CoIr3Ge2 (P-6m2)

This crystal was built from PtNi3Ge2 (P-6m2; itself made from Ni2Ge by substitution) by replacing Ni by Ir, then replacing Pt by Co.

Method
Structure relaxed by r2SCAN in the program VASP. Also run on that structure: RPA@r2SCAN (VASP). Relaxed separately: PBEsol (VASP) and the machine-learned potential PET-OMat-S.

Computing times, on virtual CPUs of a shared AMD EPYC server
Method | k-points | One run
r2SCAN (VASP) | 11×11×7 | not given
PBEsol (VASP) | 11×11×7 | not given
RPA@r2SCAN (VASP) | n/a | not given
PET-OMat-S | n/a | under 1 s on 1 CPU
PBEsol+DMFT (w2dynamics) | 16×16×10 | 7.7 min on 8 CPUs
One run is the wall time to compute the 6-atom cell from scratch, at fixed geometry with those k-points, plus any analysis of its bands, orbitals and charges, which differs between methods. The RPA's time for a cell covers about twenty starts of its program, on the primitive cell and several k-meshes, which count as one run. DMFT's k-points and times are for primitive cells, which can have fewer atoms, and one run covers its bands and all the iterations of its loop.

A machine-learned potential finds that this structure, once disturbed, distorts and gains at least 101 meV per atom. The properties listed below are for a state with no moment on Co. The RPA's numerical error is about 5 meV per atom in a crystal with a clear gap and 15 in one without, or at times three times that, so it doesn't resolve smaller differences. Its formation energies count from magnetic elements whose own energies can be 0.1 to 0.2 eV per atom off. The density of states is a broadened average over interpolated bands, and can be 20% or more from the value at the Fermi level itself.

Structure
The crystal is hexagonal (P-6m2). Its primitive cell in POSCAR format:
CoIr3Ge2
1.0
4.1584 0 0
-2.0792 3.6013 0
0 0 5.4901
Ir Ge Co
3 2 1
Direct
0.3333 0.6667 0
0.6667 0.3333 0.7406
0.6667 0.3333 0.2594
0.3333 0.6667 0.5
0 0 0
0 0 0.5

Stability
At 0 K, PET-OMat-S finds it unstable, with imaginary vibration at the zone centre (down to 63i cm⁻¹). In r2SCAN it is unstable against its elements.

Properties
Formation energy (eV/atom): r2SCAN gives 0.046, PBEsol gives −0.041, RPA@r2SCAN gives 0.015, PET-OMat-S gives −0.003
Volume per atom (Å³): r2SCAN gives 13.70, PBEsol gives 13.55, PET-OMat-S gives 14.06
Density of states at E_F (states/eV per atom): r2SCAN gives 0.58, PBEsol gives 0.62

It has no band gap in r2SCAN, and the states at the Fermi level are mainly Ir d and Co d. Dynamical mean-field theory (PBEsol+DMFT in w2dynamics; U = 7.3 eV and J = 0.88 eV on Co d) describes the paramagnet at 600 K. Such results depend on U and J. The paramagnet is a Fermi liquid. It has a mass enhancement of 1.2 and no large unscreened d moment.